Magnetic moments of CuNiInF6 (P42nm)

The starting structure is that of LiZnRhF6 (P42nm), with Zn replaced by Ni, Li replaced by Cu, and Rh replaced by In.

VASP relaxed the atoms and the lattice in PBE+U, with PBE PAW potentials (F, Ni_pv, Cu, In_d), a 520 eV cutoff, Gaussian smearing of 0.05 eV, U = 6.2 eV on Ni d and 5×5×2 k-points along the computed cell's own vectors. r2SCAN was run once at that geometry, with no U, from the same starting spins. The spins are collinear and spin–orbit coupling is left out, so no moment has an orbital part. An atom's moment is the part within a sphere round it, so the atoms' moments needn't add up to the cell's. In a test, such moments on V to Ni lay typically 0.2 to 0.4 μB from measured ordered moments. In a test, a search of spin orders like the one below ended with antiparallel spins for three in four known antiferromagnets, and with parallel ones for seven in eight ferromagnets.

Computing times, on virtual CPUs of a shared Intel Xeon server
Method | k-points | Work | Runs | Total CPU time
PBE+U (VASP) | 5×5×2 | 1 cell of 18 atoms, relaxed | 4 | 2.6 h
r2SCAN (VASP) | 5×5×2 | 1 cell of 18 atoms, fixed geometry | 1 | 69 min
A total includes any relaxation, mostly from another method's geometry, and further runs for band edges, spin states, other properties or references, whose cells and meshes can differ.

In a metal, r2SCAN tends to overstate moments. The PBE+U formation energy is against the pure elements, each relaxed by the same method but with no U on Ni. It includes the fitted corrections of Wang et al. (2021) that the Materials Project uses: −0.462 eV for each F and −2.541 eV for each Ni. In a test on known compounds, such values lay typically 0.05 eV per atom from measured enthalpies, and over 0.18 in one case of ten. It doesn't show whether the crystal is stable against other compounds.

Property | Method and value
Net spin moment of the 18-atom cell | PBE+U gives 4.20 μB, r2SCAN gives 4.05 μB
Formation energy | PBE+U gives −2.269 eV/atom
Volume | PBE+U gives 13.32 Å³ per atom

In PBE+U the state given has parallel spins, and no gap or one of under 0.1 eV. Its spins started with sizes of 3 μB on Ni and 1 μB on Cu. The crystal was first relaxed from a start with parallel spins, and one other pattern of signs was then tried at that geometry. The first state is the one given. The other had antiparallel spins that cancel, and lay 2 meV per atom of Ni above it. So small a difference leaves the true order open. The relaxation kept the symmetry of the atoms and their starting spins. Any distortions of under 0.02 Å were then averaged out.

The crystal is tetragonal, P42nm (No. 102), with a = 4.928 Å, c = 9.874 Å. These and the sites are of the conventional cell, and the computed one has 18 atoms.

Element | Site | Position | Spin moment in PBE+U (μB) | Spin moment in r2SCAN (μB)
F | 4c | 0.3106, 0.3106, 0.0050 | 0.02 | 0.03
F | 4c | 0.2092, 0.7908, 0.1741 | 0.02 | 0.03
F | 4c | 0.3045, 0.3045, 0.3210 | 0.02 | 0.03
Ni | 2a | 0, 0, 0.6667 | 1.84 | 1.72
Cu | 2a | 0, 0, 0.0007 | 0.12 | 0.12
In | 2a | 0, 0, 0.3323 | 0.00 | 0.00